Computed properties of YAl2InN4 (R-3m)

This crystal was built from YSc2InN4 (R-3m; itself made from ScN by substitution) by replacing Sc by Al.

How was it computed?
Structure relaxed by PBEsol in the program VASP. Also run on that structure: LAK (VASP). Relaxed separately: the machine-learned potential PET-MAD-S 1.6+D3(BJ).

Computing times, on virtual CPUs of a shared server
Method | k-points | One run
PBEsol (VASP) | 8×8×8 | 3.4 min on 1 CPU
LAK (VASP) | 8×8×8 | 11 min on 2 CPUs
PET-MAD-S 1.6+D3(BJ) | n/a | under 1 s on 1 CPU
One run is the wall time to compute the 8-atom cell from scratch, at fixed geometry with those k-points, plus any analysis of its bands, orbitals and charges, which differs between methods.

In PBEsol, the valence edge lies off the points of symmetry and was only roughly located, which at times puts the hole mass 10% or more off.

What does the calculation predict?
Property | Method and value
Band gap (eV) | PBEsol gives 1.14, LAK gives 1.91
Formation energy (eV/atom) | PBEsol gives −0.948, PET-MAD-S 1.6+D3(BJ) gives −1.111
Volume per atom (Å³) | PBEsol gives 10.86, PET-MAD-S 1.6+D3(BJ) gives 10.75
Bulk modulus (GPa) | PET-MAD-S 1.6+D3(BJ) gives 212
Harmonic-mean electron mass (m_e) | PBEsol gives 0.410
Harmonic-mean hole mass (m_e) | PBEsol gives 0.65

In PBEsol the gap is indirect; the valence edge is mainly N p; the conduction edge is mainly Y d.

What is known of its stability?
At 0 K, PET-MAD-S 1.6+D3(BJ) finds no imaginary vibration in a supercell of 32 atoms.

Where are the atoms?
Trigonal, R-3m (No. 166, hexagonal axes), with a = 3.134 Å, c = 30.621 Å
N 6c (0, 0, 0.3801), 6c (0, 0, 0.1189)
Al 6c (0, 0, 0.2507)
Y 3b (0, 0, 1/2)
In 3a (0, 0, 0)

Y has 6 N at 2.33 Å; Al has 6 N at 2.12 Å; In has 6 N at 2.31 Å.